Crystal record: Ge9Sn (R3m)

This crystal was modelled from Ge9Si (R3m; itself made from Ge by substitution) by replacing Si by Sn.

The geometry is from PBEsol (our DFT code, 420 eV cutoff) under symmetry constraints. Values from the machine-learned potential PET-OMAD-S follow a separate relaxation.

Computing times, on virtual CPUs of a shared Intel Xeon (Granite Rapids) server
Method | k-points | One run
PBEsol (our DFT code) | 9×9×9 | 6.1 min on 2 CPUs
r2SCAN (VASP) | 9×9×9 | not given
PET-OMAD-S | n/a | under 1 s on 1 CPU
One run is the wall time to compute the 10-atom cell from scratch, at fixed geometry with those k-points, plus any analysis of its bands, orbitals and charges, which differs between methods.

The density of states is a broadened average over interpolated bands, and can be 20% or more from the value at the Fermi level itself. The orbitals' densities at the program's own Fermi level add up to more than the PBEsol density of states. Two such values in three are over 10% too low, and some by half.

The crystal is trigonal (R3m). Its primitive cell in extended XYZ format, in Å:
10
Lattice="-4.0785 0 0 2.0392 -3.5321 0 2.0392 1.1774 16.6683" pbc="T T T"
Sn -2.039 -1.177 0.851
Ge 0 -2.355 16.494
Ge -2.039 -1.177 3.493
Ge 0 -2.355 4.287
Ge 0 -2.355 6.75
Ge 0 0 7.539
Ge 0 0 10.002
Ge 2.039 -1.177 10.792
Ge 2.039 -1.177 13.255
Ge 0 -2.355 14.046

Property | Method and value
Formation energy (eV/atom) | PBEsol gives 0.026, PET-OMAD-S gives 0.025
Volume per atom (Å³) | PBEsol gives 24.01, PET-OMAD-S gives 23.95
Bulk modulus (GPa) | PET-OMAD-S gives 59
Density of states at E_F (states/eV per atom) | PBEsol gives 0.05

It has no band gap in PBEsol, and the states at the Fermi level are mainly Ge p and Ge s.

The measured band gap is 0.38 eV at 300 K (Lemieux-Leduc et al., 2024; one of 2 reports; on samples of about this composition whose sites are disordered), while PBEsol gives 0.00 eV.

At 0 K, PET-OMAD-S finds no imaginary vibration in a supercell of 40 atoms. In PBEsol it is unstable against its elements.